Relaxed structures: Ti4MnCo

In Ti4MnCo, a fraction x of the Mn atoms was replaced by W. Every composition used one cell of 12 atoms with 2 of these sites, and the atoms and the lattice relaxed.

Ti4MnCo (P2/m), relaxed in r2SCAN (our DFT code):
{"group": "P2/m", "cell": {"a": 4.22, "b": 4.229, "c": 5.215, "beta": 113.84}, "sites": [["Co", "1e", 0.5, 0.5, 0], ["Mn", "1a", 0, 0, 0], ["Ti", "2m", 0.3464, 0, 0.6934], ["Ti", "2n", 0.1516, 0.5, 0.3031]]}

Ti4MnCo (P2/m), relaxed in PBEsol (Quantum ESPRESSO):
{"group": "P2/m", "cell": {"a": 4.191, "b": 4.195, "c": 5.145, "beta": 114.0}, "sites": [["Co", "1e", 0.5, 0.5, 0], ["Mn", "1a", 0, 0, 0], ["Ti", "2m", 0.346, 0, 0.6921], ["Ti", "2n", 0.1526, 0.5, 0.305]]}

Ti4MnCo (P2/m), relaxed in LDA (our DFT code):
{"group": "P2/m", "cell": {"a": 4.147, "b": 4.149, "c": 5.081, "beta": 114.04}, "sites": [["Co", "1e", 0.5, 0.5, 0], ["Mn", "1a", 0, 0, 0], ["Ti", "2m", 0.3458, 0, 0.6916], ["Ti", "2n", 0.153, 0.5, 0.3057]]}

Ti4MnCo (P2/m), relaxed in HSE06 (our DFT code):
{"group": "P2/m", "cell": {"a": 4.192, "b": 4.21, "c": 5.236, "beta": 113.55}, "sites": [["Co", "1e", 0.5, 0.5, 0], ["Mn", "1a", 0, 0, 0], ["Ti", "2m", 0.3463, 0, 0.6939], ["Ti", "2n", 0.151, 0.5, 0.3025]]}

Ti8MnWCo2 (C2/m), relaxed in PBEsol (Quantum ESPRESSO):
{"group": "C2/m", "cell": {"a": 8.559, "b": 8.558, "c": 5.149, "beta": 114.42}, "sites": [["Co", "4e", 0.25, 0.25, 0], ["Mn", "2b", 0, 0.5, 0], ["Ti", "4i", 0.167, 0.5, 0.6945], ["Ti", "4i", 0.1768, 0, 0.6846], ["Ti", "8j", 0.0773, 0.2563, 0.3072], ["W", "2a", 0, 0, 0]]}

Ti8MnWCo2 (C2/m), relaxed in LDA (our DFT code):
{"group": "C2/m", "cell": {"a": 8.467, "b": 8.461, "c": 5.092, "beta": 114.45}, "sites": [["Co", "4e", 0.25, 0.25, 0], ["Mn", "2b", 0, 0.5, 0], ["Ti", "4i", 0.1669, 0.5, 0.6934], ["Ti", "4i", 0.177, 0, 0.6848], ["Ti", "8j", 0.0774, 0.2563, 0.3083], ["W", "2a", 0, 0, 0]]}

Ti8MnWCo2 (C2/m), relaxed in HSE06 (our DFT code):
{"group": "C2/m", "cell": {"a": 8.544, "b": 8.624, "c": 5.228, "beta": 113.79}, "sites": [["Co", "4e", 0.25, 0.25, 0], ["Mn", "2b", 0, 0.5, 0], ["Ti", "4i", 0.1673, 0.5, 0.694], ["Ti", "4i", 0.1787, 0, 0.6888], ["Ti", "8j", 0.0777, 0.2564, 0.3024], ["W", "2a", 0, 0, 0]]}
